Relaxed structures: YSc2In3Te6

In YSc2In3Te6, one Te atom in 18 (site 1 of 2) was replaced by Sb or I. All runs used one cell of 36 atoms, in which the atoms and the lattice relaxed.

YSc2In3Te6 (C2/m), relaxed in r2SCAN (our DFT code):
{"group": "C2/m", "cell": {"a": 7.467, "b": 12.868, "c": 8.324, "beta": 107.22}, "sites": [["In", "2d", 0, 0.5, 0.5], ["In", "4h", 0, 0.1626, 0.5], ["Sc", "4g", 0, 0.3328, 0], ["Te", "4i", 0.2241, 0.5, 0.2103], ["Te", "8j", 0.2432, 0.1726, 0.2149], ["Y", "2a", 0, 0, 0]]}

YSc2In3Te6 (C2/m), relaxed in PBEsol (our DFT code):
{"group": "C2/m", "cell": {"a": 7.32, "b": 12.579, "c": 8.19, "beta": 107.05}, "sites": [["In", "2d", 0, 0.5, 0.5], ["In", "4h", 0, 0.1611, 0.5], ["Sc", "4g", 0, 0.3323, 0], ["Te", "4i", 0.2246, 0.5, 0.2142], ["Te", "8j", 0.2449, 0.1727, 0.22], ["Y", "2a", 0, 0, 0]]}

YSc2In3Te6 (C2/m), relaxed in SG4 (VASP):
{"group": "C2/m", "cell": {"a": 7.272, "b": 12.478, "c": 8.191, "beta": 106.86}, "sites": [["In", "2d", 0, 0.5, 0.5], ["In", "4h", 0, 0.1603, 0.5], ["Sc", "4g", 0, 0.332, 0], ["Te", "4i", 0.2246, 0.5, 0.2156], ["Te", "8j", 0.2457, 0.1727, 0.2223], ["Y", "2a", 0, 0, 0]]}

YSc2In3Te6 (C2/m), relaxed in HSE06 (our DFT code):
{"group": "C2/m", "cell": {"a": 7.43, "b": 12.862, "c": 8.46, "beta": 107.01}, "sites": [["In", "2d", 0, 0.5, 0.5], ["In", "4h", 0, 0.1615, 0.5], ["Sc", "4g", 0, 0.3328, 0], ["Te", "4i", 0.2221, 0.5, 0.2051], ["Te", "8j", 0.243, 0.1729, 0.2102], ["Y", "2a", 0, 0, 0]]}

Sb substituting for Te (site 1 of 2) in YSc2In3Te6 (C2/m), 1 in 18, relaxed in r2SCAN (our DFT code):
36
Lattice="1.2492 -6.446 7.884 1.2492 6.446 7.884 -9.9332 0 7.8787" pbc="T T T"
In -4.954 0 3.948
In -1.186 -2.027 4.105
In -1.186 2.027 4.105
Sb 0.082 0 6.134
Te -0.039 -4.248 6.181
Te -3.76 -2.232 6.178
Te -7.36 0 6.22
Te -3.76 2.232 6.178
Te -0.039 4.248 6.181
Sc 1.23 -2.141 7.836
Sc 1.23 2.141 7.836
Sc -2.472 -4.298 7.894
Sc -6.211 -2.148 7.883
Y -9.924 0 7.903
Y -2.465 0 7.865
Sc -6.211 2.148 7.883
Sc -2.472 4.298 7.894
Te -5.057 0 9.549
Te -1.184 -2.225 9.565
Te -1.184 2.225 9.565
In -3.699 -2.1 11.789
In 0.004 0 11.78
In -3.699 2.1 11.789
In -7.545 0 11.938
Te -6.236 -2.233 14.041
Te -6.236 2.233 14.041
Te -2.371 0 14.102
Y -4.957 0 15.742
Te -7.544 0 17.385
Te -7.399 -4.216 17.465
Te -3.679 -2.224 17.454
Te -0.062 0 17.459
Te -3.679 2.224 17.454
Te -7.399 4.216 17.465
In -6.217 -2.095 19.679
In -6.217 2.095 19.679

Sb substituting for Te (site 1 of 2) in YSc2In3Te6 (C2/m), 1 in 18, relaxed in PBEsol (our DFT code):
36
Lattice="1.2274 -6.3087 7.7689 1.2274 6.3087 7.7689 -9.7288 0 7.7587" pbc="T T T"
In -4.852 0 3.888
In -1.164 -1.979 3.998
In -1.164 1.979 3.998
Sb 0.086 0 6.026
Te -0.037 -4.156 6.052
Te -3.679 -2.182 6.056
Te -7.2 0 6.097
Te -3.679 2.182 6.056
Te -0.037 4.156 6.052
Sc 1.208 -2.1 7.724
Sc 1.208 2.1 7.724
Sc -2.42 -4.201 7.775
Y -9.72 0 7.775
Y -2.409 0 7.76
Sc -2.42 4.201 7.775
Te -4.962 0 9.443
Te -1.153 -2.189 9.47
Te -1.153 2.189 9.47
In -3.623 -2.043 11.627
In 0.011 0 11.619
In -3.623 2.043 11.627
In -7.376 0 11.724
Te -6.105 -2.189 13.798
Te -6.105 2.189 13.798
Te -2.313 0 13.863
Sc -4.85 -4.198 15.533
Y -4.853 0 15.511
Sc -4.85 4.198 15.533
Te -7.245 -4.125 17.243
Te -3.597 -2.174 17.236
Te -7.39 0 17.162
Te -0.053 0 17.235
Te -3.597 2.174 17.236
Te -7.245 4.125 17.243
In -6.08 -2.029 19.396
In -6.08 2.029 19.396

Sb substituting for Te (site 1 of 2) in YSc2In3Te6 (C2/m), 1 in 18, relaxed in SG4 (VASP):
36
Lattice="1.2209 -6.2625 7.7741 1.2209 6.2625 7.7741 -9.6599 0 7.7612" pbc="T T T"
In -4.819 0 3.892
In -1.158 -1.964 3.993
In -1.158 1.964 3.993
Te -0.036 -4.129 6.039
Te -3.651 -2.166 6.044
Sb 0.09 0 6.014
Te -3.651 2.166 6.044
Te -0.036 4.129 6.039
Te -7.146 0 6.093
Sc 1.202 -2.09 7.727
Sc 1.202 2.09 7.727
Sc -2.402 -4.169 7.781
Y -9.651 0 7.781
Y -2.389 0 7.766
Sc -2.402 4.169 7.781
Te -1.141 -2.176 9.494
Te -4.929 0 9.462
Te -1.141 2.176 9.494
In -3.594 -2.021 11.636
In 0.013 0 11.625
In -3.594 2.021 11.636
In -7.315 0 11.72
Te -6.06 -2.177 13.785
Te -6.06 2.177 13.785
Te -2.291 0 13.858
Sc -4.812 -4.162 15.543
Y -4.818 0 15.516
Sc -4.812 4.162 15.543
Te -7.34 0 17.178
Te -7.192 -4.092 17.273
Te -3.569 -2.155 17.264
Te -0.05 0 17.264
Te -3.569 2.155 17.264
Te -7.192 4.092 17.273
In -6.033 -1.998 19.408
In -6.033 1.998 19.408

Sb substituting for Te (site 1 of 2) in YSc2In3Te6 (C2/m), 1 in 18, relaxed in HSE06 (our DFT code):
36
Lattice="1.2328 -6.4345 7.9298 1.2328 6.4345 7.9298 -9.908 0 7.941" pbc="T T T"
In -4.94 0 3.977
In -1.191 -2.013 4.133
In -1.191 2.013 4.133
Te -0.057 -4.242 6.234
Te -3.769 -2.237 6.24
Sb 0.087 0 6.191
Te -3.769 2.237 6.24
Te -0.057 4.242 6.234
Te -7.345 0 6.28
Sc -2.473 -4.283 7.944
Sc -6.2 -2.143 7.942
Sc 1.213 -2.142 7.881
Y -2.459 0 7.905
Sc -6.2 2.143 7.942
Sc 1.213 2.142 7.881
Sc -2.473 4.283 7.944
Y -9.9 0 7.964
Te -1.191 -2.225 9.604
Te -5.044 0 9.581
Te -1.191 2.225 9.604
In -3.706 -2.084 11.87
In -0.02 0 11.854
In -3.706 2.084 11.87
In -7.523 0 12.023
Te -6.234 -2.232 14.162
Te -2.387 0 14.214
Te -6.234 2.232 14.162
Y -4.965 0 15.85
Te -7.543 0 17.492
Te -0.092 0 17.541
Te -7.393 -4.206 17.557
Te -3.684 -2.22 17.552
Te -3.684 2.22 17.552
Te -7.393 4.206 17.557
In -6.22 -2.09 19.805
In -6.22 2.09 19.805

I substituting for Te (site 1 of 2) in YSc2In3Te6 (C2/m), 1 in 18, relaxed in r2SCAN (our DFT code):
36
Lattice="1.2601 -6.4189 8.0538 1.2601 6.4189 8.0538 -9.922 0 8.0334" pbc="T T T"
Te -0.018 -4.168 6.329
Te -3.732 -2.191 6.331
Te -3.732 2.191 6.331
Te -0.018 4.168 6.329
Te -7.341 0 6.358
I 0.088 0 6.456
Y -2.561 0 8.119
Te -1.182 -2.205 9.782
Te -5.075 0 9.762
Te -1.182 2.205 9.782
In -0.017 -4.291 11.882
In -0.017 4.291 11.882
In -7.351 0 11.964
In -3.707 -2.113 12.121
In 0.058 0 12.149
In -3.707 2.113 12.121
Te -6.234 -2.206 14.372
Te -2.364 0 14.397
Te -6.234 2.206 14.372
Sc -4.924 -4.257 16.072
Sc -1.218 -2.152 16.083
Y -4.935 0 16.1
Y 2.506 0 16.068
Sc -1.218 2.152 16.083
Sc -4.924 4.257 16.072
Sc -8.602 -2.236 16.173
Sc -8.602 2.236 16.173
Te -7.364 -4.239 17.829
Te -3.651 -2.214 17.814
Te -7.518 0 17.77
Te -0.067 0 17.766
Te -3.651 2.214 17.814
Te -7.364 4.239 17.829
In -6.157 -2.064 20.147
In -2.463 0 20.092
In -6.157 2.064 20.147

I substituting for Te (site 1 of 2) in YSc2In3Te6 (C2/m), 1 in 18, relaxed in PBEsol (our DFT code):
36
Lattice="1.2371 -6.27 7.8965 1.2371 6.27 7.8965 -9.7076 0 7.8713" pbc="T T T"
Te -3.651 -2.141 6.148
Te -3.651 2.141 6.148
Te -0.015 -4.072 6.155
Te -7.175 0 6.172
Te -0.015 4.072 6.155
I 0.102 0 6.301
Sc -2.42 -4.162 7.875
Y -2.499 0 7.949
Sc -2.42 4.162 7.875
Te -1.155 -2.151 9.632
Te -4.968 0 9.604
Te -1.155 2.151 9.632
In -0.014 -4.206 11.704
In -0.014 4.206 11.704
In -7.196 0 11.774
In -3.62 -2.036 11.859
In 0.048 0 11.878
In -3.62 2.036 11.859
Te -6.093 -2.154 14.04
Te -6.093 2.154 14.04
Te -2.302 0 14.08
Sc -4.816 -4.156 15.758
Sc -8.416 -2.185 15.84
Y -4.821 0 15.784
Y 2.467 0 15.755
Sc -8.416 2.185 15.84
Sc -4.816 4.156 15.758
Te -0.057 0 17.449
Te -7.197 -4.145 17.523
Te -3.566 -2.166 17.513
Te -7.35 0 17.468
Te -3.566 2.166 17.513
Te -7.197 4.145 17.523
In -6.02 -2.012 19.732
In -2.389 0 19.704
In -6.02 2.012 19.732

I substituting for Te (site 1 of 2) in YSc2In3Te6 (C2/m), 1 in 18, relaxed in SG4 (VASP):
36
Lattice="1.2323 -6.2156 7.9111 1.2323 6.2156 7.9111 -9.6343 0 7.8803" pbc="T T T"
Te -0.013 -4.032 6.145
Te -3.62 -2.119 6.138
Te -3.62 2.119 6.138
Te -0.013 4.032 6.145
Te -7.115 0 6.164
I 0.108 0 6.318
Sc -2.4 -4.119 7.886
Sc -2.4 4.119 7.886
Y -2.476 0 7.966
Te -4.934 0 9.633
Te -1.143 -2.134 9.672
Te -1.143 2.134 9.672
In -0.004 -4.193 11.729
In -0.004 4.193 11.729
In -7.149 0 11.802
In -3.588 -2.008 11.877
In 0.055 0 11.896
In -3.588 2.008 11.877
Te -6.043 -2.135 14.045
Te -6.043 2.135 14.045
Te -2.273 0 14.092
Sc -4.773 -4.119 15.783
Y -4.777 0 15.807
Y 2.458 0 15.781
Sc -4.773 4.119 15.783
Sc -8.35 -2.167 15.864
Sc -8.35 2.167 15.864
Te -7.29 0 17.508
Te -0.054 0 17.482
Te -7.135 -4.111 17.565
Te -3.532 -2.148 17.559
Te -3.532 2.148 17.559
Te -7.135 4.111 17.565
In -2.361 0 19.735
In -5.967 -1.988 19.759
In -5.967 1.988 19.759

I substituting for Te (site 1 of 2) in YSc2In3Te6 (C2/m), 1 in 18, relaxed in HSE06 (our DFT code):
36
Lattice="1.2454 -6.4169 8.1016 1.2454 6.4169 8.1016 -9.8882 0 8.094" pbc="T T T"
Te -0.034 -4.159 6.389
Te -3.734 -2.185 6.397
Te -7.309 0 6.409
Te -3.734 2.185 6.397
Te -0.034 4.159 6.389
I 0.073 0 6.527
Y -2.57 0 8.185
Te -1.176 -2.207 9.816
Te -5.079 0 9.82
Te -1.176 2.207 9.816
In -0.03 -4.296 11.953
In -0.03 4.296 11.953
In -7.349 0 12.059
In -3.698 -2.103 12.203
In 0.044 0 12.219
In -3.698 2.103 12.203
Te -6.232 -2.208 14.488
Te -2.375 0 14.512
Te -6.232 2.208 14.488
Y 2.482 0 16.149
Sc -4.921 -4.258 16.18
Sc -1.231 -2.154 16.186
Y -4.931 0 16.211
Sc -1.231 2.154 16.186
Sc -4.921 4.258 16.18
Sc -8.582 -2.238 16.274
Sc -8.582 2.238 16.274
Te -0.076 0 17.842
Te -7.343 -4.244 17.927
Te -3.646 -2.22 17.907
Te -7.504 0 17.872
Te -3.646 2.22 17.907
Te -7.343 4.244 17.927
In -2.465 0 20.218
In -6.156 -2.058 20.271
In -6.156 2.058 20.271
